Relaxed structures: RbAu

In RbAu, every Rb atom was replaced by Li or Cs. Each began in the structure of RbAu, and the atoms and the lattice relaxed within its symmetry.

RbAu (Pm-3m), relaxed in PBEsol (ABINIT):
{"group": "Pm-3m", "cell": {"a": 4.038}, "sites": [["Au", "1a", 0, 0, 0], ["Rb", "1b", 0.5, 0.5, 0.5]]}

LiAu (Pm-3m), unstable to distortion according to a learned potential, relaxed in PBEsol (ABINIT):
{"group": "Pm-3m", "cell": {"a": 3.069}, "sites": [["Au", "1a", 0, 0, 0], ["Li", "1b", 0.5, 0.5, 0.5]]}

CsAu (Pm-3m), relaxed in PBEsol (ABINIT):
{"group": "Pm-3m", "cell": {"a": 4.179}, "sites": [["Au", "1a", 0, 0, 0], ["Cs", "1b", 0.5, 0.5, 0.5]]}

CsAu (Pm-3m), held on the lattice of RbAu, relaxed in PBEsol (ABINIT):
{"group": "Pm-3m", "cell": {"a": 4.038}, "sites": [["Au", "1a", 0, 0, 0], ["Cs", "1b", 0.5, 0.5, 0.5]]}
